Relaxed structures: Ta3Sb

In Ta3Sb, a fraction x of the Sb atoms was replaced by Au. Every composition used one cell of 8 atoms with 2 of these sites, and the atoms and the lattice relaxed.

Ta3Sb (Pm-3n), relaxed in AM05 (Quantum ESPRESSO):
{"group": "Pm-3n", "cell": {"a": 5.238}, "sites": [["Sb", "2a", 0, 0, 0], ["Ta", "6c", 0, 0.5, 0.25]]}

Ta6AuSb (Pm-3), relaxed in AM05 (Quantum ESPRESSO):
{"group": "Pm-3", "cell": {"a": 5.212}, "sites": [["Au", "1a", 0, 0, 0], ["Sb", "1b", 0.5, 0.5, 0.5], ["Ta", "6f", 0, 0.5, 0.2493]]}

Ta3Au (Pm-3n), relaxed in PBE (VASP):
{"group": "Pm-3n", "cell": {"a": 5.237}, "sites": [["Au", "2a", 0, 0, 0], ["Ta", "6c", 0, 0.5, 0.25]]}

Ta3Au (Pm-3n), relaxed in AM05 (Quantum ESPRESSO):
{"group": "Pm-3n", "cell": {"a": 5.174}, "sites": [["Au", "2a", 0, 0, 0], ["Ta", "6c", 0, 0.5, 0.25]]}
